Relaxed structures: MgPt6Bi

One point defect at a time was put into MgPt6Bi: Mg vacancy; Bi-on-Pt antisite (next to 4 Bi and 8 Pt). The perfect cell has 32 atoms. Its lattice was held, and the atoms relaxed.

MgPt6Bi (P4/mmm), relaxed in r2SCAN+D3(BJ):
{"group": "P4/mmm", "cell": {"a": 3.989, "c": 8.075}, "sites": [["Bi", "1b", 0, 0, 0.5], ["Mg", "1a", 0, 0, 0], ["Pt", "1c", 0.5, 0.5, 0], ["Pt", "1d", 0.5, 0.5, 0.5], ["Pt", "4i", 0, 0.5, 0.2351]]}

A neutral Mg vacancy in MgPt6Bi (P4/mmm), 32-atom cell, relaxed in r2SCAN:
{"group": "I4/mmm", "cell": {"a": 8.02, "c": 16.246}, "sites": [["Bi", "4d", 0, 0.5, 0.25], ["Bi", "4e", 0, 0, 0.2489], ["Mg", "2b", 0, 0, 0.5], ["Mg", "4c", 0, 0.5, 0], ["Pt", "8f", 0.25, 0.25, 0.25], ["Pt", "8h", 0.2494, 0.2494, 0], ["Pt", "16n", 0, 0.2437, 0.1133], ["Pt", "16n", 0, 0.2527, 0.3823]]}

A neutral Mg vacancy in MgPt6Bi (P4/mmm), 32-atom cell, relaxed in PBEsol:
{"group": "I4/mmm", "cell": {"a": 7.985, "c": 16.129}, "sites": [["Bi", "4d", 0, 0.5, 0.25], ["Bi", "4e", 0, 0, 0.2492], ["Mg", "2b", 0, 0, 0.5], ["Mg", "4c", 0, 0.5, 0], ["Pt", "8f", 0.25, 0.25, 0.25], ["Pt", "8h", 0.2492, 0.2492, 0], ["Pt", "16n", 0, 0.2437, 0.1138], ["Pt", "16n", 0, 0.2526, 0.382]]}

A neutral Mg vacancy in MgPt6Bi (P4/mmm), 32-atom cell, relaxed in r2SCAN+D3(BJ):
{"group": "I4/mmm", "cell": {"a": 7.977, "c": 16.15}, "sites": [["Bi", "4d", 0, 0.5, 0.25], ["Bi", "4e", 0, 0, 0.249], ["Mg", "2b", 0, 0, 0.5], ["Mg", "4c", 0, 0.5, 0], ["Pt", "8f", 0.25, 0.25, 0.25], ["Pt", "8h", 0.2494, 0.2494, 0], ["Pt", "16n", 0, 0.2438, 0.1135], ["Pt", "16n", 0, 0.2526, 0.3822]]}

A neutral Bi-on-Pt antisite (next to 4 Bi and 8 Pt) in MgPt6Bi (P4/mmm), 32-atom cell, relaxed in r2SCAN:
{"group": "I4/mmm", "cell": {"a": 8.02, "c": 16.246}, "sites": [["Bi", "2b", 0, 0, 0.5], ["Bi", "8h", 0.2352, 0.2352, 0], ["Mg", "8f", 0.25, 0.25, 0.25], ["Pt", "2a", 0, 0, 0], ["Pt", "4c", 0, 0.5, 0], ["Pt", "4d", 0, 0.5, 0.25], ["Pt", "4e", 0, 0, 0.2541], ["Pt", "16n", 0, 0.2489, 0.1356], ["Pt", "16n", 0, 0.2551, 0.3689]]}

A neutral Bi-on-Pt antisite (next to 4 Bi and 8 Pt) in MgPt6Bi (P4/mmm), 32-atom cell, relaxed in PBEsol:
{"group": "I4/mmm", "cell": {"a": 7.985, "c": 16.129}, "sites": [["Bi", "2b", 0, 0, 0.5], ["Bi", "8h", 0.2359, 0.2359, 0], ["Mg", "8f", 0.25, 0.25, 0.25], ["Pt", "2a", 0, 0, 0], ["Pt", "4c", 0, 0.5, 0], ["Pt", "4d", 0, 0.5, 0.25], ["Pt", "4e", 0, 0, 0.2538], ["Pt", "16n", 0, 0.2489, 0.135], ["Pt", "16n", 0, 0.255, 0.3689]]}

A neutral Bi-on-Pt antisite (next to 4 Bi and 8 Pt) in MgPt6Bi (P4/mmm), 32-atom cell, relaxed in r2SCAN+D3(BJ):
{"group": "I4/mmm", "cell": {"a": 7.977, "c": 16.15}, "sites": [["Bi", "2b", 0, 0, 0.5], ["Bi", "8h", 0.2355, 0.2355, 0], ["Mg", "8f", 0.25, 0.25, 0.25], ["Pt", "2a", 0, 0, 0], ["Pt", "4c", 0, 0.5, 0], ["Pt", "4d", 0, 0.5, 0.25], ["Pt", "4e", 0, 0, 0.2539], ["Pt", "16n", 0, 0.2489, 0.1353], ["Pt", "16n", 0, 0.2548, 0.369]]}
